Magnetic moments of CuCrNbO4 (C2221)

The starting structure is that of LiFeNbO4 (C2), with Fe replaced by Cr, and Li replaced by Cu.

VASP relaxed the atoms and the lattice in PBE+U, with PBE PAW potentials (O, Cr_pv, Cu, Nb_pv), a 520 eV cutoff, Gaussian smearing of 0.05 eV, U = 3.7 eV on Cr d and 4×4×2 k-points along the computed cell's own vectors. r2SCAN was run once at that geometry, with no U, from the same starting spins. Its potential for Cr has the 3p shell in the core. The spins are collinear and spin–orbit coupling is left out, so no moment has an orbital part. An atom's moment is the part within a sphere round it, so the atoms' moments needn't add up to the cell's. In a test, such moments on V to Ni lay typically 0.2 to 0.4 μB from measured ordered moments. In a test, a search of spin orders like the one below ended with antiparallel spins for three in four known antiferromagnets, and with parallel ones for seven in eight ferromagnets.

Computing times, on virtual CPUs of a shared server
Method | k-points | Work | Runs | Total CPU time
PBE+U (VASP) | 4×4×2 | 1 cell of 28 atoms, relaxed | 21 | 21 h
r2SCAN (VASP) | 4×4×2 | 1 cell of 28 atoms, fixed geometry | 1 | 1.8 h
A total includes any relaxation, mostly from another method's geometry, and further runs for band edges, spin states, other properties or references, whose cells and meshes can differ.

The atoms moved far, or the cell changed much in shape, as it relaxed. So its bonds may not be those of the starting structure. The PBE+U formation energy is against the pure elements, each relaxed by the same method but with no U on Cr. It includes the fitted corrections of Wang et al. (2021) that the Materials Project uses: −0.687 eV for each O and −1.999 eV for each Cr. In a test on known compounds, such values lay typically 0.05 eV per atom from measured enthalpies, and over 0.18 in one case of ten. It doesn't show whether the crystal is stable against other compounds.

The crystal is orthorhombic (C2221). Its 28-atom cell in JSON:
{"lattice_angstrom": [[4.6079, -3.8661, 0.0039], [4.6079, 3.8661, 0.0039], [-0.0106, 0.0, 12.5688]], "species": ["O", "O", "O", "O", "O", "O", "O", "O", "O", "O", "O", "O", "O", "O", "O", "O", "Cr", "Cr", "Cr", "Cr", "Cu", "Cu", "Cu", "Cu", "Nb", "Nb", "Nb", "Nb"], "fractional": [[0.673, 0.9366, 0.6642], [0.2377, 0.0516, 0.5735], [0.0634, 0.327, 0.3358], [0.0516, 0.2377, 0.9265], [0.9484, 0.7623, 0.4265], [0.9366, 0.673, 0.8358], [0.7623, 0.9484, 0.0735], [0.327, 0.0634, 0.1642], [0.5834, 0.281, 0.3357], [0.5322, 0.2741, 0.9062], [0.719, 0.4166, 0.6643], [0.274, 0.5322, 0.5938], [0.7259, 0.4678, 0.0938], [0.2809, 0.5834, 0.1643], [0.4166, 0.7191, 0.8357], [0.4678, 0.726, 0.4062], [0.231, 0.4772, 0.8775], [0.5228, 0.769, 0.1225], [0.4772, 0.231, 0.6225], [0.769, 0.5228, 0.3775], [0.769, 0.0274, 0.3854], [0.231, 0.9726, 0.8854], [0.9726, 0.231, 0.6146], [0.0274, 0.769, 0.1146], [0.7719, 0.2281, 0.0], [0.3142, 0.3142, 0.25], [0.6858, 0.6858, 0.75], [0.2281, 0.7719, 0.5]]}

Spin moments in μB, in the same order of atoms:
PBE+U: 0.02 0.02 −0.02 −0.02 −0.02 −0.02 0.02 0.02 −0.02 −0.02 0.02 0.02 0.02 0.02 −0.02 −0.02 3.66 −3.66 −3.66 3.66 0.00 0.00 0.00 0.00 0.00 0.00 0.00 0.00
r2SCAN: 0.02 0.02 −0.02 −0.02 −0.02 −0.02 0.02 0.02 −0.02 −0.02 0.02 0.02 0.02 0.02 −0.02 −0.02 3.61 −3.61 −3.61 3.61 0.00 0.00 0.00 0.00 0.00 0.00 0.00 0.00

Net spin moment of the 28-atom cell: PBE+U gives 0.00 μB, r2SCAN gives 0.00 μB
Formation energy: PBE+U gives −2.150 eV/atom
Volume: PBE+U gives 15.99 Å³ per atom

In PBE+U the state given has antiparallel spins that cancel, and a gap at the computed k-points. Its spins started with sizes of 4 μB on Cr. The crystal was first relaxed from a start with parallel spins, and two other patterns of signs were then tried at that geometry. The lower lay 20 meV per atom of Cr below the first state, so it was relaxed in its turn and is the one given. The first had parallel spins, with a net moment of 16.00 μB for this cell. An order that wasn't tried may lie lower. The relaxation kept the symmetry of the atoms and their starting spins. Any distortions of under 0.02 Å were then averaged out. The crystal started in the space group C2 and ended in C2221. That change may belong to this one state at 0 K, and need not be seen in a sample.